Relaxed structures: SiWO5

In SiWO5, one Si atom in 4 was replaced by B, V or In. All runs used one cell of 28 atoms, in which the atoms and the lattice relaxed.

SiWO5 (C2/c), relaxed in PBEsol:
{"group": "C2/c", "cell": {"a": 7.408, "b": 7.55, "c": 7.348, "beta": 119.14}, "sites": [["O", "4e", 0, 0.0634, 0.25], ["O", "8f", 0.0057, 0.2416, 0.575], ["O", "8f", 0.2055, 0.494, 0.8554], ["Si", "4e", 0, 0.3718, 0.75], ["W", "4a", 0, 0, 0]]}

B substituting for Si in SiWO5 (C2/c), 1 in 4, spin-polarized, relaxed in PBEsol:
28
Lattice="-7.3407 0 0.0246 0.0894 -3.7023 6.3876 0.0894 3.7023 6.3876" pbc="T T T"
O -5.652 -0.006 0.97
O -0.797 0.523 1.658
Si -4.525 0.936 1.664
O -3.342 0.055 2.312
W -1.649 0.008 3.27
O -1.904 1.833 3.748
O -5.792 -1.894 3.766
O -0.07 -0.209 4.208
B -6.356 -1.038 4.812
O -2.686 -0.462 4.8
O -5.302 -0.209 5.391
O -6.92 -1.894 5.858
O -3.467 1.833 5.852
W -3.722 0.008 6.33
W -7.218 -3.642 6.408
O -0.159 1.909 6.83
O -3.823 -1.811 6.877
O -2.029 0.055 7.287
O -4.574 0.523 7.942
Si -0.846 0.936 7.935
O -7.06 -0.006 8.655
O -1.459 1.891 9.11
O -5.123 -1.793 9.158
W -5.405 0.06 9.604
O -3.694 0.041 10.449
Si -2.596 -0.893 11.187
O -6.267 -0.496 11.2
O -1.499 0.041 11.926

V substituting for Si in SiWO5 (C2/c), 1 in 4, spin-polarized, relaxed in PBEsol:
28
Lattice="-7.4416 0 -0.0551 0.1605 -3.8554 6.4637 0.1605 3.8554 6.4637" pbc="T T T"
O -5.785 0.132 0.842
O -0.951 0.457 1.559
O -3.541 0.07 2.258
W -1.87 -0.005 3.178
O -5.626 -2.025 3.697
O -2.048 1.814 3.678
O -0.135 0.013 4.078
V -6.391 -0.945 4.8
O -2.67 -0.485 4.827
Si -2.67 2.804 4.827
O -5.206 0.013 5.576
O -7.156 -2.025 5.902
O -3.292 1.814 5.976
W -3.47 -0.005 6.476
W 0.129 3.813 6.465
O -3.757 -1.828 6.936
O -0.019 2.002 6.977
O -1.8 0.07 7.396
Si -4.479 -2.832 8.011
O -4.39 0.457 8.095
Si -0.701 1.023 8.107
O -6.997 0.132 8.757
O -5.161 -1.853 9.141
O -1.423 2.027 9.182
W -5.309 -0.043 9.653
O -3.665 -0.14 10.624
O -6.231 -0.46 11.263
O -1.355 -0.14 11.957

In substituting for Si in SiWO5 (C2/c), 1 in 4, spin-polarized, relaxed in PBEsol:
28
Lattice="-7.6121 0 -0.0375 0.1484 -3.7977 6.4335 0.1484 3.7977 6.4335" pbc="T T T"
O -6.043 0.102 0.934
O -1.197 0.356 1.442
O -3.71 -0.043 2.238
W -1.993 -0.075 3.117
O -2.386 1.787 3.534
O -5.677 -1.992 3.564
O -0.382 0.339 3.886
In -6.549 -0.626 4.792
O -2.743 -0.567 4.811
Si -2.743 2.728 4.811
O -5.104 0.339 5.736
O -7.422 -1.992 6.021
O -3.1 1.787 6.088
W 0.084 -3.766 6.387
W -3.494 -0.075 6.505
O -3.921 -1.893 6.882
O -0.065 1.936 6.889
O -1.776 -0.043 7.384
Si -4.671 -2.835 8.013
Si -0.667 0.963 8.042
O -4.289 0.356 8.18
O -7.056 0.102 8.651
O -5.274 -1.861 9.167
O -1.417 1.905 9.173
W -5.423 0.032 9.669
O -3.851 -0.155 10.78
O -6.401 -0.448 11.226
O -1.339 -0.155 11.709
